Relaxed structures: GeTiO4

In GeTiO4, every Ge atom was replaced by Zr, Sn or Hf. Each began in the structure of GeTiO4, and the atoms and the lattice relaxed within its symmetry.

GeTiO4 (P-3m1), unstable to distortion according to a learned potential, relaxed in PBEsol (GPAW) (doubtful):
{"group": "P-3m1", "cell": {"a": 5.771, "c": 19.05}, "sites": [["Ge", "2d", "1/3", "2/3", 0.2219], ["Ge", "2d", "1/3", "2/3", 0.5285], ["O", "2d", "1/3", "2/3", 0.1298], ["O", "2d", "1/3", "2/3", 0.6204], ["O", "3e", 0, 0.5, 0], ["O", "3f", 0, 0.5, 0.5], ["O", "6i", 0.0037, 0.5019, 0.253], ["Ti", "2d", "1/3", "2/3", 0.0352], ["Ti", "2d", "1/3", "2/3", 0.7148]]}

GeTiO4 (P-3m1), unstable to distortion according to a learned potential, relaxed in PBE (CP2K):
{"group": "P-3m1", "cell": {"a": 5.792, "c": 19.132}, "sites": [["Ge", "2d", "1/3", "2/3", 0.2223], ["Ge", "2d", "1/3", "2/3", 0.5283], ["O", "2d", "1/3", "2/3", 0.1306], ["O", "2d", "1/3", "2/3", 0.6198], ["O", "3e", 0, 0.5, 0], ["O", "3f", 0, 0.5, 0.5], ["O", "6i", 0.0049, 0.5024, 0.2533], ["Ti", "2d", "1/3", "2/3", 0.0356], ["Ti", "2d", "1/3", "2/3", 0.7144]]}

ZrTiO4 (P-3m1), relaxed in PBEsol (GPAW) (doubtful):
{"group": "P-3m1", "cell": {"a": 6.107, "c": 20.128}, "sites": [["O", "2d", "1/3", "2/3", 0.1146], ["O", "2d", "1/3", "2/3", 0.6356], ["O", "3e", 0, 0.5, 0], ["O", "3f", 0, 0.5, 0.5], ["O", "6i", 0.0112, 0.5056, 0.7556], ["Ti", "2d", "1/3", "2/3", 0.0252], ["Ti", "2d", "1/3", "2/3", 0.7254], ["Zr", "2d", "1/3", "2/3", 0.2113], ["Zr", "2d", "1/3", "2/3", 0.5382]]}

ZrTiO4 (P-3m1), relaxed in PBE (CP2K):
{"group": "P-3m1", "cell": {"a": 6.166, "c": 20.345}, "sites": [["O", "2d", "1/3", "2/3", 0.1139], ["O", "2d", "1/3", "2/3", 0.6364], ["O", "3e", 0, 0.5, 0], ["O", "3f", 0, 0.5, 0.5], ["O", "6i", 0.0122, 0.5061, 0.7561], ["Ti", "2d", "1/3", "2/3", 0.0249], ["Ti", "2d", "1/3", "2/3", 0.7259], ["Zr", "2d", "1/3", "2/3", 0.2108], ["Zr", "2d", "1/3", "2/3", 0.5388]]}

SnTiO4 (P-3m1), unstable to distortion according to a learned potential, relaxed in PBEsol (GPAW) (doubtful):
{"group": "P-3m1", "cell": {"a": 6.072, "c": 19.862}, "sites": [["O", "2d", "1/3", "2/3", 0.1167], ["O", "2d", "1/3", "2/3", 0.633], ["O", "3e", 0, 0.5, 0], ["O", "3f", 0, 0.5, 0.5], ["O", "6i", 0.0114, 0.5057, 0.7539], ["Sn", "2d", "1/3", "2/3", 0.2137], ["Sn", "2d", "1/3", "2/3", 0.5362], ["Ti", "2d", "1/3", "2/3", 0.0266], ["Ti", "2d", "1/3", "2/3", 0.7236]]}

SnTiO4 (P-3m1), unstable to distortion according to a learned potential, relaxed in PBE (CP2K):
{"group": "P-3m1", "cell": {"a": 6.13, "c": 20.032}, "sites": [["O", "2d", "1/3", "2/3", 0.1163], ["O", "2d", "1/3", "2/3", 0.6332], ["O", "3e", 0, 0.5, 0], ["O", "3f", 0, 0.5, 0.5], ["O", "6i", 0.0124, 0.5062, 0.7539], ["Sn", "2d", "1/3", "2/3", 0.2136], ["Sn", "2d", "1/3", "2/3", 0.5361], ["Ti", "2d", "1/3", "2/3", 0.0263], ["Ti", "2d", "1/3", "2/3", 0.7237]]}

HfTiO4 (P-3m1), relaxed in PBEsol (GPAW):
{"group": "P-3m1", "cell": {"a": 6.113, "c": 20.117}, "sites": [["Hf", "2d", "1/3", "2/3", 0.2114], ["Hf", "2d", "1/3", "2/3", 0.5383], ["O", "2d", "1/3", "2/3", 0.1145], ["O", "2d", "1/3", "2/3", 0.6357], ["O", "3e", 0, 0.5, 0], ["O", "3f", 0, 0.5, 0.5], ["O", "6i", 0.0116, 0.5058, 0.7557], ["Ti", "2d", "1/3", "2/3", 0.0251], ["Ti", "2d", "1/3", "2/3", 0.7255]]}

HfTiO4 (P-3m1), relaxed in PBE (CP2K):
{"group": "P-3m1", "cell": {"a": 6.121, "c": 20.099}, "sites": [["Hf", "2d", "1/3", "2/3", 0.2127], ["Hf", "2d", "1/3", "2/3", 0.537], ["O", "2d", "1/3", "2/3", 0.1163], ["O", "2d", "1/3", "2/3", 0.6339], ["O", "3e", 0, 0.5, 0], ["O", "3f", 0, 0.5, 0.5], ["O", "6i", 0.0095, 0.5048, 0.7547], ["Ti", "2d", "1/3", "2/3", 0.0262], ["Ti", "2d", "1/3", "2/3", 0.7244]]}

SnTiO4 (P-3m1), held on the lattice of GeTiO4, relaxed in PBEsol (GPAW):
{"group": "P-3m1", "cell": {"a": 5.771, "c": 19.05}, "sites": [["O", "2d", "1/3", "2/3", 0.115], ["O", "2d", "1/3", "2/3", 0.6343], ["O", "3e", 0, 0.5, 0], ["O", "3f", 0, 0.5, 0.5], ["O", "6i", 0.0111, 0.5056, 0.7558], ["Sn", "2d", "1/3", "2/3", 0.2113], ["Sn", "2d", "1/3", "2/3", 0.5383], ["Ti", "2d", "1/3", "2/3", 0.0251], ["Ti", "2d", "1/3", "2/3", 0.7246]]}

SnTiO4 (P-3m1), held on the lattice of GeTiO4, relaxed in PBE (CP2K):
{"group": "P-3m1", "cell": {"a": 5.792, "c": 19.132}, "sites": [["O", "2d", "1/3", "2/3", 0.1156], ["O", "2d", "1/3", "2/3", 0.6336], ["O", "3e", 0, 0.5, 0], ["O", "3f", 0, 0.5, 0.5], ["O", "6i", 0.011, 0.5055, 0.7553], ["Sn", "2d", "1/3", "2/3", 0.2117], ["Sn", "2d", "1/3", "2/3", 0.5376], ["Ti", "2d", "1/3", "2/3", 0.0255], ["Ti", "2d", "1/3", "2/3", 0.724]]}
